Relaxed structures: ZrTiSe2Te2

In ZrTiSe2Te2, every Ti atom was replaced by Nb or W. Each began in the structure of ZrTiSe2Te2, and the atoms and the lattice relaxed within its symmetry.

ZrNbSe2Te2 (P-3m1), relaxed in rev-vdW-DF2 (VASP):
{"group": "P-3m1", "cell": {"a": 3.667, "c": 13.001}, "sites": [["Nb", "1b", 0, 0, 0.5], ["Se", "2d", "1/3", "2/3", 0.6222], ["Te", "2d", "1/3", "2/3", 0.1495], ["Zr", "1a", 0, 0, 0]]}

ZrNbSe2Te2 (P-3m1), held on the lattice of ZrTiSe2Te2, relaxed in r2SCAN+rVV10 (VASP):
{"group": "P-3m1", "cell": {"a": 3.76, "c": 12.796}, "sites": [["Nb", "1b", 0, 0, 0.5], ["Se", "2d", "1/3", "2/3", 0.6195], ["Te", "2d", "1/3", "2/3", 0.1466], ["Zr", "1a", 0, 0, 0]]}

ZrNbSe2Te2 (P-3m1), held on the lattice of ZrTiSe2Te2, relaxed in rev-vdW-DF2 (VASP):
{"group": "P-3m1", "cell": {"a": 3.712, "c": 12.668}, "sites": [["Nb", "1b", 0, 0, 0.5], ["Se", "2d", "1/3", "2/3", 0.6235], ["Te", "2d", "1/3", "2/3", 0.151], ["Zr", "1a", 0, 0, 0]]}
